Relaxed structures: MnFeNi

Films of MnFeNi with (110) faces were cut to different thicknesses. Each has the bulk's composition, and bare surfaces. Indices refer to the conventional cell of the ordered crystal (Pmmm). The in-plane lattice was held at the bulk's, and all atoms relaxed.

The (110) surface of MnFeNi (Pmmm), 4.0 Å film, spin-polarized, relaxed in PBEsol (VASP) (doubtful):
12
Lattice="7.3372 0 0 0 4.2684 0 0 0 14.9989" pbc="T T F"
Mn 2.406 3.062 6.329
Mn 4.931 3.062 6.329
Fe 0 3.065 6.382
Ni 1.204 0.943 6.592
Fe 3.669 0.923 6.647
Ni 6.134 0.943 6.592
Ni 1.204 3.458 8.407
Fe 3.669 3.478 8.352
Ni 6.134 3.458 8.407
Fe 0 1.336 8.617
Mn 2.406 1.339 8.669
Mn 4.931 1.339 8.669

The (110) surface of MnFeNi (Pmmm), 6.0 Å film, spin-polarized, relaxed in PBEsol (VASP) (doubtful):
18
Lattice="7.3372 0 0 0 4.2684 0 0 0 16.9977" pbc="T T F"
Ni 1.207 0.807 6.515
Ni 6.13 0.807 6.515
Fe 0 2.938 6.482
Mn 2.425 2.935 6.475
Mn 4.912 2.935 6.475
Fe 3.669 0.837 6.613
Fe 0 1.511 8.499
Mn 2.478 1.511 8.499
Mn 4.859 1.511 8.499
Ni 1.212 3.645 8.499
Fe 3.669 3.645 8.499
Ni 6.125 3.645 8.499
Fe 3.669 2.186 10.385
Fe 0 0.085 10.516
Mn 2.425 0.087 10.522
Mn 4.912 0.087 10.522
Ni 1.207 2.215 10.483
Ni 6.13 2.215 10.483

The (110) surface of MnFeNi (Pmmm), 8.0 Å film, spin-polarized, relaxed in PBEsol (VASP) (doubtful):
24
Lattice="7.3372 0 0 0 4.2684 0 0 0 18.9966" pbc="T T F"
Ni 1.21 0.805 6.509
Ni 6.127 0.805 6.509
Fe 0 2.942 6.5
Mn 2.435 2.922 6.527
Mn 4.903 2.922 6.527
Fe 3.669 0.812 6.571
Mn 2.517 1.541 8.423
Mn 4.821 1.541 8.423
Fe 0 1.536 8.459
Fe 3.669 3.639 8.522
Ni 1.229 3.679 8.533
Ni 6.108 3.679 8.533
Fe 0 0.107 10.538
Ni 1.229 2.233 10.464
Ni 6.108 2.233 10.464
Fe 3.669 2.274 10.474
Mn 2.517 0.103 10.573
Mn 4.821 0.103 10.573
Fe 3.669 0.831 12.426
Ni 1.21 0.838 12.487
Ni 6.127 0.838 12.487
Fe 0 2.971 12.496
Mn 2.435 2.99 12.469
Mn 4.903 2.99 12.469
